Relaxed structures: ScSbTe

Films of ScSbTe were cut with (001), (010) or (100) faces. Each has the bulk's composition, and bare surfaces. Indices refer to the conventional cell of the ordered crystal (Pnma). The in-plane lattice was held at the bulk's, and all atoms relaxed.

ScSbTe (Pnma), relaxed in PBEsol (VASP):
{"group": "Pnma", "cell": {"a": 7.522, "b": 4.041, "c": 9.676}, "sites": [["Sb", "4c", 0.122, 0.25, 0.546], ["Sc", "4c", 0.2315, 0.25, 0.8404], ["Te", "4c", 0.0689, 0.25, 0.1527]]}

The (001) surface of ScSbTe (Pnma), 14.5 Å film, relaxed in r2SCAN (VASP):
18
Lattice="7.6177 0 0 0 4.0991 0 0 0 25.7646" pbc="T T F"
Te 7.433 3.074 5.94
Sc 1.5 1.025 6.846
Sb 4.756 1.025 7.145
Sb 3.142 3.074 8.387
Te 0.493 1.025 9.55
Sc 5.891 3.074 9.496
Te 4.347 1.025 11.346
Sc 2.103 3.074 11.315
Sb 6.7 3.074 12.436
Sb 0.918 1.025 13.328
Sc 5.515 1.025 14.449
Te 3.271 3.074 14.419
Te 7.124 3.074 16.215
Sc 1.727 1.025 16.268
Sb 4.476 1.025 17.377
Sb 2.862 3.074 18.619
Sc 6.118 3.074 18.919
Te 0.185 1.025 19.825

The (001) surface of ScSbTe (Pnma), 14.5 Å film, relaxed in PBEsol (VASP):
18
Lattice="7.5223 0 0 0 4.0407 0 0 0 25.7646" pbc="T T F"
Te 7.155 3.031 6.29
Sc 1.46 1.01 6.986
Sb 4.672 1.01 7.267
Sb 3.025 3.031 8.511
Sc 5.835 3.031 9.488
Te 0.499 1.01 9.661
Te 4.293 1.01 11.36
Sc 2.071 3.031 11.385
Sb 6.599 3.031 12.41
Sb 0.924 1.01 13.354
Sc 5.451 1.01 14.379
Te 3.229 3.031 14.405
Te 7.023 3.031 16.104
Sc 1.687 1.01 16.276
Sb 4.497 1.01 17.254
Sb 2.85 3.031 18.498
Sc 6.062 3.031 18.778
Te 0.367 1.01 19.475

The (010) surface of ScSbTe (Pnma), 8.1 Å film, relaxed in r2SCAN (VASP):
24
Lattice="9.8512 0 0 0 7.6177 0 0 0 19.0612" pbc="T T F"
Sb 5.532 0.577 6.022
Sb 9.245 4.386 6.022
Te 1.293 0.799 6.531
Te 3.632 4.608 6.531
Sc 8.121 1.678 6.908
Sc 6.656 5.487 6.908
Sc 3.513 2.167 8.318
Sb 0.439 2.992 8.27
Sc 1.413 5.976 8.318
Sb 4.487 6.801 8.27
Te 6.425 3.199 8.709
Te 8.352 7.008 8.709
Te 1.499 0.61 10.353
Te 3.426 4.419 10.353
Sc 8.438 1.641 10.743
Sc 6.339 5.45 10.743
Sb 5.365 0.817 10.792
Sb 9.412 4.626 10.792
Sc 3.195 2.131 12.154
Sc 1.73 5.94 12.154
Te 6.219 3.01 12.53
Te 8.558 6.819 12.53
Sb 0.606 3.232 13.039
Sb 4.319 7.041 13.039

The (010) surface of ScSbTe (Pnma), 8.1 Å film, relaxed in PBEsol (VASP):
24
Lattice="9.6756 0 0 0 7.5223 0 0 0 19.0612" pbc="T T F"
Sb 5.362 0.625 6.17
Sb 9.152 4.386 6.17
Te 1.28 0.698 6.595
Te 3.557 4.459 6.595
Sc 8.022 1.661 6.901
Sc 6.492 5.422 6.901
Sc 3.413 2.076 8.378
Sb 0.458 2.899 8.379
Sc 1.425 5.837 8.378
Sb 4.38 6.66 8.379
Te 6.317 3.167 8.689
Te 8.196 6.928 8.689
Te 1.479 0.595 10.373
Te 3.358 4.356 10.373
Sb 5.295 0.863 10.682
Sc 8.251 1.686 10.683
Sb 9.218 4.624 10.682
Sc 6.262 5.447 10.683
Sc 3.184 2.101 12.161
Sc 1.654 5.862 12.161
Te 6.118 3.063 12.466
Te 8.395 6.824 12.466
Sb 0.524 3.136 12.892
Sb 4.314 6.897 12.892

The (100) surface of ScSbTe (Pnma), 15.0 Å film, relaxed in r2SCAN (VASP):
24
Lattice="4.0991 0 0 0 9.8512 0 0 0 27.0074" pbc="T T F"
Te 1.025 3.302 6.529
Sb 1.025 9.303 6.702
Sc 3.074 1.508 7.945
Sc 1.025 6.614 8
Sb 3.074 4.435 8.655
Te 3.074 8.388 9.15
Te 1.025 1.478 10.239
Sb 1.025 5.304 10.608
Sc 1.025 8.202 11.552
Sc 3.074 3.311 11.681
Sb 3.074 0.424 12.584
Te 3.074 6.436 13
Te 1.025 3.415 14.008
Sb 1.025 9.427 14.423
Sc 1.025 6.54 15.327
Sc 3.074 1.649 15.456
Sb 3.074 4.547 16.399
Te 3.074 8.373 16.769
Te 1.025 1.463 17.858
Sb 1.025 5.417 18.352
Sc 3.074 3.237 19.008
Sc 1.025 8.343 19.063
Sb 3.074 0.548 20.305
Te 3.074 6.549 20.478

The (100) surface of ScSbTe (Pnma), 15.0 Å film, relaxed in PBEsol (VASP):
24
Lattice="4.0407 0 0 0 9.6756 0 0 0 27.0074" pbc="T T F"
Te 1.01 3.253 6.612
Sb 1.01 9.158 6.788
Sc 3.031 1.472 8.019
Sc 1.01 6.483 8.034
Sb 3.031 4.351 8.719
Te 3.031 8.257 9.198
Te 1.01 1.443 10.271
Sb 1.01 5.237 10.663
Sc 1.01 8.083 11.564
Sc 3.031 3.271 11.701
Sb 3.031 0.434 12.579
Te 3.031 6.311 13.005
Te 1.01 3.364 14.003
Sb 1.01 9.242 14.429
Sc 1.01 6.404 15.307
Sc 3.031 1.592 15.444
Sb 3.031 4.439 16.344
Te 3.031 8.232 16.736
Te 1.01 1.419 17.81
Sb 1.01 5.325 18.289
Sc 3.031 3.192 18.973
Sc 1.01 8.203 18.988
Sb 3.031 0.517 20.22
Te 3.031 6.422 20.395
